Relaxed structures: Mg3Y2Au4

Films of Mg3Y2Au4 with (10-10) faces were cut to different thicknesses. Each has the bulk's composition, and bare surfaces. Indices refer to the conventional cell of the ordered crystal (P-3m1). The in-plane lattice was held at the bulk's, and all atoms relaxed.

Mg3Y2Au4 (P-3m1), relaxed in PBEsol:
{"group": "P-3m1", "cell": {"a": 4.726, "c": 9.495}, "sites": [["Au", "2c", 0, 0, 0.3556], ["Au", "2d", "1/3", "2/3", 0.9121], ["Mg", "1a", 0, 0, 0], ["Mg", "2d", "1/3", "2/3", 0.5798], ["Y", "2d", "1/3", "2/3", 0.2175]]}

Mg3Y2Au4 (P-3m1), relaxed in r2SCAN+D3(BJ):
{"group": "P-3m1", "cell": {"a": 4.684, "c": 9.742}, "sites": [["Au", "2c", 0, 0, 0.359], ["Au", "2d", "1/3", "2/3", 0.9182], ["Mg", "1a", 0, 0, 0], ["Mg", "2d", "1/3", "2/3", 0.5759], ["Y", "2d", "1/3", "2/3", 0.2185]]}

The (10-10) surface of Mg3Y2Au4 (P-3m1), 4.1 Å film, relaxed in r2SCAN:
9
Lattice="4.6922 0 0 0 9.9356 0 0 0 15.7287" pbc="T T F"
Y 0 2.118 6.523
Mg 0 5.895 6.69
Au 0 8.857 6.66
Au 2.346 3.77 7.151
Mg 2.346 0 7.864
Au 2.346 6.166 8.578
Mg 0 4.04 9.038
Au 0 1.079 9.068
Y 0 7.817 9.206

The (10-10) surface of Mg3Y2Au4 (P-3m1), 4.1 Å film, relaxed in PBEsol:
9
Lattice="4.7262 0 0 0 9.4951 0 0 0 15.7287" pbc="T T F"
Y 0 2.019 6.481
Mg 0 5.625 6.671
Au 0 8.464 6.693
Au 2.363 3.545 7.184
Mg 2.363 0 7.864
Au 2.363 5.95 8.544
Au 0 1.031 9.036
Mg 0 3.871 9.057
Y 0 7.476 9.248

The (10-10) surface of Mg3Y2Au4 (P-3m1), 4.1 Å film, relaxed in r2SCAN+D3(BJ):
9
Lattice="4.6841 0 0 0 9.7411 0 0 0 15.7287" pbc="T T F"
Y 0 2.072 6.485
Mg 0 5.773 6.685
Au 0 8.664 6.676
Au 2.342 3.691 7.132
Mg 2.342 0 7.864
Au 2.342 6.05 8.597
Mg 0 3.968 9.043
Au 0 1.077 9.053
Y 0 7.669 9.244

The (10-10) surface of Mg3Y2Au4 (P-3m1), 8.2 Å film, relaxed in r2SCAN+D3(BJ) (doubtful: the cells may differ in a second way, such as a distortion that only some of them made, so their differences needn't come from the stated change):
18
Lattice="4.6841 0 0 0 9.7411 0 0 0 19.8218" pbc="T T F"
Mg 0 5.642 6.746
Y 0 2.192 6.865
Au 0 8.471 6.871
Au 2.342 3.879 7.675
Mg 2.342 9.453 7.765
Au 2.342 6.697 7.884
Au 0 0.729 9.235
Mg 0 4.153 9.364
Y 0 7.573 9.645
Y 2.342 2.168 10.177
Mg 2.342 5.588 10.458
Au 2.342 9.012 10.587
Au 0 3.044 11.938
Mg 0 0.288 12.057
Au 0 5.862 12.146
Au 2.342 1.27 12.951
Y 2.342 7.549 12.957
Mg 2.342 4.099 13.075

The (10-10) surface of Mg3Y2Au4 (P-3m1), 12.3 Å film, relaxed in r2SCAN (doubtful: the cell's symmetry or starting geometry may have kept it from a lower structure):
27
Lattice="4.6922 0 0 0 9.9356 0 0 0 23.9148" pbc="T T F"
Mg 0 5.767 6.602
Au 0 8.697 6.725
Y 0 2.03 6.796
Au 2.346 3.703 7.504
Mg 2.346 9.463 7.83
Au 2.346 6.468 8.044
Mg 0 4.242 9.122
Au 0 0.687 9.273
Y 0 7.689 9.437
Y 2.346 2.143 10.364
Mg 2.346 5.736 10.707
Au 2.346 9.094 10.695
Au 0 3.604 11.743
Mg 0 0 11.957
Au 0 6.332 12.171
Au 2.346 0.842 13.22
Mg 2.346 4.2 13.207
Y 2.346 7.793 13.551
Y 0 2.247 14.478
Au 0 9.248 14.642
Mg 0 5.694 14.793
Au 2.346 3.468 15.87
Mg 2.346 0.473 16.085
Au 2.346 6.232 16.411
Y 0 7.906 17.119
Au 0 1.239 17.19
Mg 0 4.168 17.313

The (10-10) surface of Mg3Y2Au4 (P-3m1), 12.3 Å film, relaxed in PBEsol (doubtful: the cell's symmetry or starting geometry may have kept it from a lower structure):
27
Lattice="4.7262 0 0 0 9.4951 0 0 0 23.9148" pbc="T T F"
Mg 0 5.428 6.564
Y 0 1.839 6.665
Au 0 8.266 6.717
Au 2.363 3.411 7.427
Mg 2.363 9.056 7.828
Au 2.363 6.119 8.038
Mg 0 3.916 9.067
Au 0 0.715 9.247
Y 0 7.309 9.397
Y 2.363 2.024 10.368
Mg 2.363 5.501 10.715
Au 2.363 8.59 10.705
Au 0 3.396 11.722
Mg 0 0 11.957
Au 0 6.099 12.193
Au 2.363 0.905 13.21
Mg 2.363 3.994 13.2
Y 2.363 7.471 13.546
Y 0 2.186 14.518
Au 0 8.78 14.667
Mg 0 5.579 14.848
Au 2.363 3.376 15.877
Mg 2.363 0.439 16.087
Au 2.363 6.084 16.487
Au 0 1.229 17.198
Y 0 7.656 17.25
Mg 0 4.067 17.351

The (10-10) surface of Mg3Y2Au4 (P-3m1), 12.3 Å film, relaxed in r2SCAN+D3(BJ) (doubtful: the cell's symmetry or starting geometry may have kept it from a lower structure):
27
Lattice="4.6841 0 0 0 9.7411 0 0 0 23.9148" pbc="T T F"
Mg 0 5.599 6.586
Y 0 1.934 6.735
Au 0 8.487 6.721
Au 2.342 3.58 7.459
Mg 2.342 9.267 7.838
Au 2.342 6.308 8.053
Mg 0 4.099 9.097
Au 0 0.688 9.267
Y 0 7.512 9.433
Y 2.342 2.093 10.366
Mg 2.342 5.62 10.714
Au 2.342 8.873 10.706
Au 0 3.521 11.724
Mg 0 0 11.957
Au 0 6.22 12.191
Au 2.342 0.868 13.209
Mg 2.342 4.121 13.201
Y 2.342 7.648 13.549
Y 0 2.229 14.481
Au 0 9.053 14.648
Mg 0 5.642 14.818
Au 2.342 3.433 15.862
Mg 2.342 0.474 16.077
Au 2.342 6.161 16.455
Au 0 1.254 17.194
Y 0 7.807 17.18
Mg 0 4.142 17.328

The (10-10) surface of Mg3Y2Au4 (P-3m1), 16.4 Å film, relaxed in r2SCAN (doubtful: the cells may differ in a second way, such as a distortion that only some of them made, so their differences needn't come from the stated change):
36
Lattice="4.6922 0 0 0 9.9356 0 0 0 28.0079" pbc="T T F"
Mg 0 5.698 6.833
Au 0 8.578 6.928
Y 0 2.216 7.061
Au 2.346 3.948 7.798
Au 2.346 6.798 7.932
Mg 2.346 9.567 7.871
Au 0 0.687 9.4
Mg 0 4.242 9.493
Y 0 7.708 9.691
Y 2.346 2.166 10.255
Mg 2.346 5.672 10.491
Au 2.346 9.202 10.715
Au 0 2.909 11.994
Au 0 5.764 12.018
Mg 0 0.11 12.241
Y 2.346 7.616 13.107
Au 2.346 1.249 13.25
Mg 2.346 4.152 13.17
Mg 0 5.784 14.838
Au 0 8.686 14.758
Y 0 2.319 14.901
Mg 2.346 9.826 15.767
Au 2.346 4.172 15.99
Au 2.346 7.027 16.014
Au 0 0.734 17.293
Mg 0 4.264 17.517
Y 0 7.77 17.753
Y 2.346 2.227 18.317
Mg 2.346 5.693 18.515
Au 2.346 9.248 18.608
Mg 0 0.368 20.137
Au 0 3.137 20.076
Au 0 5.987 20.21
Y 2.346 7.72 20.947
Au 2.346 1.358 21.08
Mg 2.346 4.238 21.175

The (10-10) surface of Mg3Y2Au4 (P-3m1), 16.4 Å film, relaxed in PBEsol (doubtful: the cells may differ in a second way, such as a distortion that only some of them made, so their differences needn't come from the stated change):
36
Lattice="4.7262 0 0 0 9.4951 0 0 0 28.0079" pbc="T T F"
Mg 0 5.429 6.708
Au 0 8.301 6.83
Y 0 1.973 6.941
Au 2.363 3.616 7.647
Au 2.363 6.379 7.936
Mg 2.363 9.145 7.852
Au 0 0.71 9.409
Mg 0 4.023 9.372
Y 0 7.341 9.544
Y 2.363 2.078 10.266
Mg 2.363 5.503 10.568
Au 2.363 8.71 10.661
Au 0 2.817 11.944
Au 0 5.606 12.04
Mg 0 0.021 12.145
Au 2.363 1.057 13.205
Mg 2.363 3.945 13.182
Y 2.363 7.36 13.19
Y 0 2.135 14.818
Mg 0 5.55 14.826
Au 0 8.438 14.803
Mg 2.363 9.474 15.863
Au 2.363 3.89 15.968
Au 2.363 6.678 16.064
Au 0 0.785 17.347
Mg 0 3.992 17.44
Y 0 7.417 17.742
Y 2.363 2.154 18.464
Mg 2.363 5.472 18.636
Au 2.363 8.786 18.599
Au 0 3.116 20.071
Mg 0 0.351 20.155
Au 0 5.879 20.361
Y 2.363 7.522 21.067
Au 2.363 1.195 21.177
Mg 2.363 4.066 21.299

The (10-10) surface of Mg3Y2Au4 (P-3m1), 16.4 Å film, relaxed in r2SCAN+D3(BJ) (doubtful: the cells may differ in a second way, such as a distortion that only some of them made, so their differences needn't come from the stated change):
36
Lattice="4.6841 0 0 0 9.7411 0 0 0 28.0079" pbc="T T F"
Mg 0 5.571 6.782
Au 0 8.464 6.884
Y 0 2.075 7
Au 2.342 3.785 7.731
Mg 2.342 9.357 7.881
Au 2.342 6.591 7.955
Au 0 0.681 9.414
Mg 0 4.138 9.433
Y 0 7.529 9.643
Y 2.342 2.121 10.275
Mg 2.342 5.567 10.541
Au 2.342 8.983 10.697
Au 0 2.875 11.983
Au 0 5.681 12.038
Mg 0 0.086 12.185
Y 2.342 7.505 13.137
Mg 2.342 4.051 13.186
Au 2.342 1.116 13.251
Mg 0 5.69 14.822
Au 0 8.625 14.757
Y 0 2.236 14.871
Mg 2.342 9.655 15.823
Au 2.342 4.06 15.97
Au 2.342 6.866 16.025
Au 0 0.758 17.311
Mg 0 4.174 17.466
Y 0 7.62 17.733
Y 2.342 2.212 18.365
Mg 2.342 5.603 18.575
Au 2.342 9.06 18.594
Mg 0 0.385 20.127
Au 0 3.15 20.053
Au 0 5.956 20.277
Y 2.342 7.666 21.008
Au 2.342 1.278 21.123
Mg 2.342 4.17 21.226
